Relaxed structures: MgZnMo2N4

In MgZnMo2N4, every N atom was replaced by P or As. Each began in the structure of MgZnMo2N4, and the atoms and the lattice relaxed within its symmetry.

MgZnMo2N4 (P-3m1), relaxed in AM05 (SIESTA):
{"group": "P-3m1", "cell": {"a": 2.886, "c": 10.858}, "sites": [["Mg", "1a", 0, 0, 0], ["Mo", "2c", 0, 0, 0.2511], ["N", "2d", "1/3", "2/3", 0.1313], ["N", "2d", "1/3", "2/3", 0.3696], ["Zn", "1b", 0, 0, 0.5]]}

MgZnMo2P4 (P-3m1), relaxed in PBEsol (VASP):
{"group": "P-3m1", "cell": {"a": 3.382, "c": 12.573}, "sites": [["Mg", "1a", 0, 0, 0], ["Mo", "2c", 0, 0, 0.2599], ["P", "2d", "1/3", "2/3", 0.1411], ["P", "2d", "1/3", "2/3", 0.3771], ["Zn", "1b", 0, 0, 0.5]]}

MgZnMo2P4 (P-3m1), relaxed in AM05 (SIESTA):
{"group": "P-3m1", "cell": {"a": 3.377, "c": 12.641}, "sites": [["Mg", "1a", 0, 0, 0], ["Mo", "2c", 0, 0, 0.2608], ["P", "2d", "1/3", "2/3", 0.1422], ["P", "2d", "1/3", "2/3", 0.3778], ["Zn", "1b", 0, 0, 0.5]]}

MgZnMo2As4 (P-3m1), relaxed in PBEsol (VASP):
{"group": "P-3m1", "cell": {"a": 3.517, "c": 13.001}, "sites": [["As", "2d", "1/3", "2/3", 0.1396], ["As", "2d", "1/3", "2/3", 0.3787], ["Mg", "1a", 0, 0, 0], ["Mo", "2c", 0, 0, 0.26], ["Zn", "1b", 0, 0, 0.5]]}

MgZnMo2As4 (P-3m1), relaxed in AM05 (SIESTA):
{"group": "P-3m1", "cell": {"a": 3.513, "c": 13.106}, "sites": [["As", "2d", "1/3", "2/3", 0.1394], ["As", "2d", "1/3", "2/3", 0.379], ["Mg", "1a", 0, 0, 0], ["Mo", "2c", 0, 0, 0.2598], ["Zn", "1b", 0, 0, 0.5]]}
